Relaxed structures: RuAl2

In RuAl2, one Ru atom in 16 was replaced by Pd, Cd or Pb. All runs used one cell of 48 atoms, in which the atoms and the lattice relaxed.

RuAl2 (I4/mmm), relaxed in r2SCAN+rVV10:
{"group": "I4/mmm", "cell": {"a": 3.116, "c": 8.433}, "sites": [["Al", "4e", 0, 0, 0.3408], ["Ru", "2a", 0, 0, 0]]}

RuAl2 (I4/mmm), relaxed in HISS+SOC:
{"group": "I4/mmm", "cell": {"a": 3.1, "c": 8.404}, "sites": [["Al", "4e", 0, 0, 0.3421], ["Ru", "2a", 0, 0, 0]]}

Pd substituting for Ru in RuAl2 (I4/mmm), 1 in 16, relaxed in r2SCAN:
{"group": "I4/mmm", "cell": {"a": 8.858, "c": 16.857}, "sites": [["Al", "4e", 0, 0, 0.1729], ["Al", "4e", 0, 0, 0.3306], ["Al", "8g", 0, 0.5, 0.1709], ["Al", "16m", 0.2493, 0.2493, 0.17], ["Al", "16n", 0, 0.2491, 0.4201], ["Al", "16n", 0, 0.2527, 0.0798], ["Pd", "2a", 0, 0, 0], ["Ru", "2b", 0, 0, 0.5], ["Ru", "4c", 0, 0.5, 0], ["Ru", "8h", 0.2481, 0.2481, 0.5], ["Ru", "16n", 0, 0.2496, 0.2503]]}

Pd substituting for Ru in RuAl2 (I4/mmm), 1 in 16, relaxed in PBEsol:
{"group": "I4/mmm", "cell": {"a": 8.856, "c": 16.814}, "sites": [["Al", "4e", 0, 0, 0.173], ["Al", "4e", 0, 0, 0.3307], ["Al", "8g", 0, 0.5, 0.1709], ["Al", "16m", 0.2494, 0.2494, 0.1701], ["Al", "16n", 0, 0.2492, 0.4201], ["Al", "16n", 0, 0.2526, 0.0799], ["Pd", "2a", 0, 0, 0], ["Ru", "2b", 0, 0, 0.5], ["Ru", "4c", 0, 0.5, 0], ["Ru", "8h", 0.2483, 0.2483, 0.5], ["Ru", "16n", 0, 0.2497, 0.2503]]}

Pd substituting for Ru in RuAl2 (I4/mmm), 1 in 16, relaxed in r2SCAN+rVV10:
{"group": "I4/mmm", "cell": {"a": 8.842, "c": 16.829}, "sites": [["Al", "4e", 0, 0, 0.1728], ["Al", "4e", 0, 0, 0.3306], ["Al", "8g", 0, 0.5, 0.1709], ["Al", "16m", 0.2493, 0.2493, 0.17], ["Al", "16n", 0, 0.2491, 0.42], ["Al", "16n", 0, 0.2526, 0.0798], ["Pd", "2a", 0, 0, 0], ["Ru", "2b", 0, 0, 0.5], ["Ru", "4c", 0, 0.5, 0], ["Ru", "8h", 0.2481, 0.2481, 0.5], ["Ru", "16n", 0, 0.2496, 0.2503]]}

Pd substituting for Ru in RuAl2 (I4/mmm), 1 in 16, relaxed in HSE06:
{"group": "I4/mmm", "cell": {"a": 8.836, "c": 16.823}, "sites": [["Al", "4e", 0, 0, 0.1735], ["Al", "4e", 0, 0, 0.3301], ["Al", "8g", 0, 0.5, 0.1713], ["Al", "16m", 0.2491, 0.2491, 0.1702], ["Al", "16n", 0, 0.2489, 0.4204], ["Al", "16n", 0, 0.2529, 0.0793], ["Pd", "2a", 0, 0, 0], ["Ru", "2b", 0, 0, 0.5], ["Ru", "4c", 0, 0.5, 0], ["Ru", "8h", 0.2477, 0.2477, 0.5], ["Ru", "16n", 0, 0.2497, 0.2504]]}

Pd substituting for Ru in RuAl2 (I4/mmm), 1 in 16, relaxed in HISS+SOC:
{"group": "I4/mmm", "cell": {"a": 8.796, "c": 16.779}, "sites": [["Al", "4e", 0, 0, 0.1736], ["Al", "4e", 0, 0, 0.3299], ["Al", "8g", 0, 0.5, 0.1714], ["Al", "16m", 0.2491, 0.2491, 0.1704], ["Al", "16n", 0, 0.2489, 0.4206], ["Al", "16n", 0, 0.253, 0.0791], ["Pd", "2a", 0, 0, 0], ["Ru", "2b", 0, 0, 0.5], ["Ru", "4c", 0, 0.5, 0], ["Ru", "8h", 0.2475, 0.2475, 0.5], ["Ru", "16n", 0, 0.2497, 0.2504]]}

Cd substituting for Ru in RuAl2 (I4/mmm), 1 in 16, relaxed in r2SCAN:
{"group": "I4/mmm", "cell": {"a": 8.894, "c": 16.887}, "sites": [["Al", "4e", 0, 0, 0.1743], ["Al", "4e", 0, 0, 0.3312], ["Al", "8g", 0, 0.5, 0.1718], ["Al", "16m", 0.2497, 0.2497, 0.1701], ["Al", "16n", 0, 0.2489, 0.4205], ["Al", "16n", 0, 0.2589, 0.0814], ["Cd", "2a", 0, 0, 0], ["Ru", "2b", 0, 0, 0.5], ["Ru", "4c", 0, 0.5, 0], ["Ru", "8h", 0.2482, 0.2482, 0.5], ["Ru", "16n", 0, 0.2499, 0.2505]]}

Cd substituting for Ru in RuAl2 (I4/mmm), 1 in 16, relaxed in PBEsol:
{"group": "I4/mmm", "cell": {"a": 8.895, "c": 16.833}, "sites": [["Al", "4e", 0, 0, 0.1743], ["Al", "4e", 0, 0, 0.3313], ["Al", "8g", 0, 0.5, 0.1718], ["Al", "16m", 0.2497, 0.2497, 0.17], ["Al", "16n", 0, 0.2489, 0.4204], ["Al", "16n", 0, 0.259, 0.0814], ["Cd", "2a", 0, 0, 0], ["Ru", "2b", 0, 0, 0.5], ["Ru", "4c", 0, 0.5, 0], ["Ru", "8h", 0.2481, 0.2481, 0.5], ["Ru", "16n", 0, 0.2499, 0.2504]]}

Cd substituting for Ru in RuAl2 (I4/mmm), 1 in 16, relaxed in r2SCAN+rVV10:
{"group": "I4/mmm", "cell": {"a": 8.878, "c": 16.86}, "sites": [["Al", "4e", 0, 0, 0.1743], ["Al", "4e", 0, 0, 0.3313], ["Al", "8g", 0, 0.5, 0.1718], ["Al", "16m", 0.2497, 0.2497, 0.17], ["Al", "16n", 0, 0.2489, 0.4204], ["Al", "16n", 0, 0.2587, 0.0814], ["Cd", "2a", 0, 0, 0], ["Ru", "2b", 0, 0, 0.5], ["Ru", "4c", 0, 0.5, 0], ["Ru", "8h", 0.2483, 0.2483, 0.5], ["Ru", "16n", 0, 0.2499, 0.2505]]}

Cd substituting for Ru in RuAl2 (I4/mmm), 1 in 16, relaxed in HSE06:
{"group": "I4/mmm", "cell": {"a": 8.873, "c": 16.854}, "sites": [["Al", "4e", 0, 0, 0.1747], ["Al", "4e", 0, 0, 0.3306], ["Al", "8g", 0, 0.5, 0.1722], ["Al", "16m", 0.2497, 0.2497, 0.1704], ["Al", "16n", 0, 0.2486, 0.421], ["Al", "16n", 0, 0.2592, 0.081], ["Cd", "2a", 0, 0, 0], ["Ru", "2b", 0, 0, 0.5], ["Ru", "4c", 0, 0.5, 0], ["Ru", "8h", 0.2477, 0.2477, 0.5], ["Ru", "16n", 0, 0.2501, 0.2505]]}

Cd substituting for Ru in RuAl2 (I4/mmm), 1 in 16, relaxed in HISS+SOC:
{"group": "I4/mmm", "cell": {"a": 8.832, "c": 16.814}, "sites": [["Al", "4e", 0, 0, 0.1748], ["Al", "4e", 0, 0, 0.3304], ["Al", "8g", 0, 0.5, 0.1723], ["Al", "16m", 0.2497, 0.2497, 0.1705], ["Al", "16n", 0, 0.2486, 0.4211], ["Al", "16n", 0, 0.2589, 0.0808], ["Cd", "2a", 0, 0, 0], ["Ru", "2b", 0, 0, 0.5], ["Ru", "4c", 0, 0.5, 0], ["Ru", "8h", 0.2477, 0.2477, 0.5], ["Ru", "16n", 0, 0.2502, 0.2505]]}

Pb substituting for Ru in RuAl2 (I4/mmm), 1 in 16, relaxed in r2SCAN:
{"group": "I4/mmm", "cell": {"a": 8.978, "c": 16.779}, "sites": [["Al", "4e", 0, 0, 0.1767], ["Al", "4e", 0, 0, 0.3323], ["Al", "8g", 0, 0.5, 0.1732], ["Al", "16m", 0.2497, 0.2497, 0.3304], ["Al", "16n", 0, 0.2494, 0.4203], ["Al", "16n", 0, 0.2688, 0.0828], ["Pb", "2a", 0, 0, 0], ["Ru", "2b", 0, 0, 0.5], ["Ru", "4c", 0, 0.5, 0], ["Ru", "8h", 0.2485, 0.2485, 0.5], ["Ru", "16n", 0, 0.25, 0.2497]]}

Pb substituting for Ru in RuAl2 (I4/mmm), 1 in 16, relaxed in PBEsol:
{"group": "I4/mmm", "cell": {"a": 8.981, "c": 16.727}, "sites": [["Al", "4e", 0, 0, 0.1769], ["Al", "4e", 0, 0, 0.3324], ["Al", "8g", 0, 0.5, 0.1733], ["Al", "16m", 0.2498, 0.2498, 0.3303], ["Al", "16n", 0, 0.2494, 0.4202], ["Al", "16n", 0, 0.2688, 0.083], ["Pb", "2a", 0, 0, 0], ["Ru", "2b", 0, 0, 0.5], ["Ru", "4c", 0, 0.5, 0], ["Ru", "8h", 0.2484, 0.2484, 0.5], ["Ru", "16n", 0, 0.2499, 0.2498]]}

Pb substituting for Ru in RuAl2 (I4/mmm), 1 in 16, relaxed in r2SCAN+rVV10:
{"group": "I4/mmm", "cell": {"a": 8.96, "c": 16.754}, "sites": [["Al", "4e", 0, 0, 0.1765], ["Al", "4e", 0, 0, 0.3323], ["Al", "8g", 0, 0.5, 0.1731], ["Al", "16m", 0.2498, 0.2498, 0.3304], ["Al", "16n", 0, 0.2494, 0.4202], ["Al", "16n", 0, 0.2686, 0.0829], ["Pb", "2a", 0, 0, 0], ["Ru", "2b", 0, 0, 0.5], ["Ru", "4c", 0, 0.5, 0], ["Ru", "8h", 0.2486, 0.2486, 0.5], ["Ru", "16n", 0, 0.25, 0.2498]]}

Pb substituting for Ru in RuAl2 (I4/mmm), 1 in 16, relaxed in HISS+SOC:
{"group": "I4/mmm", "cell": {"a": 8.911, "c": 16.693}, "sites": [["Al", "4e", 0, 0, 0.1768], ["Al", "4e", 0, 0, 0.332], ["Al", "8g", 0, 0.5, 0.1732], ["Al", "16m", 0.2498, 0.2498, 0.3301], ["Al", "16n", 0, 0.2487, 0.4207], ["Al", "16n", 0, 0.2686, 0.0823], ["Pb", "2a", 0, 0, 0], ["Ru", "2b", 0, 0, 0.5], ["Ru", "4c", 0, 0.5, 0], ["Ru", "8h", 0.2475, 0.2475, 0.5], ["Ru", "16n", 0, 0.2509, 0.2498]]}
